Crystal record: In2Ga2As3F3 (R3)

This crystal was derived from In2Ga2P3F3 (R3; itself made from In2O3 by substitution) by replacing P by As.

How was it computed?
We optimised the atoms and lattice with plane-wave LDA, keeping the symmetry. For comparison we relaxed it with the machine-learned potential PET-MAD-S 1.6.

Computing times, on virtual CPUs of a shared Intel Xeon (Granite Rapids) server
Method | k-points | One run
LDA | 6×6×6 | 2.4 min on 1 CPU
r2SCAN | 6×6×6 | 3.2 min on 1 CPU
PET-MAD-S 1.6 | n/a | under 1 s on 1 CPU
One run is the wall time to compute the 10-atom cell from scratch, at fixed geometry with those k-points, plus any analysis of its bands, orbitals and charges, which differs between methods.

A machine-learned potential finds that this structure, once disturbed, distorts and gains at least 106 meV per atom. The density of states is a broadened average over interpolated bands, and can be 20% or more from the value at the Fermi level itself.

What does the calculation predict?
Property | LDA | PET-MAD-S 1.6
Formation energy (eV/atom) | −0.871 | −0.975
Volume per atom (Å³) | 21.68 | 22.21
Density of states at E_F (states/eV per atom) | 0.21 | n/a

It has no band gap in LDA.

What is known of its stability?
At 0 K, PET-MAD-S 1.6 finds it unstable against strain.

Where are the atoms?
The crystal is trigonal (R3). Its primitive cell in fractional coordinates:
a, b, c = 7.081, 7.081, 7.081 Å; α, β, γ = 54.15°, 54.15°, 54.15°
F 0.0861 0.6357 0.5395
F 0.6357 0.5395 0.0861
F 0.5395 0.0861 0.6357
As 0.9379 0.2045 0.6272
As 0.6272 0.9379 0.2045
As 0.2045 0.6272 0.9379
Ga 0.5815 0.5815 0.5815
Ga 0.21 0.21 0.21
In 0.8137 0.8137 0.8137
In 0.364 0.364 0.364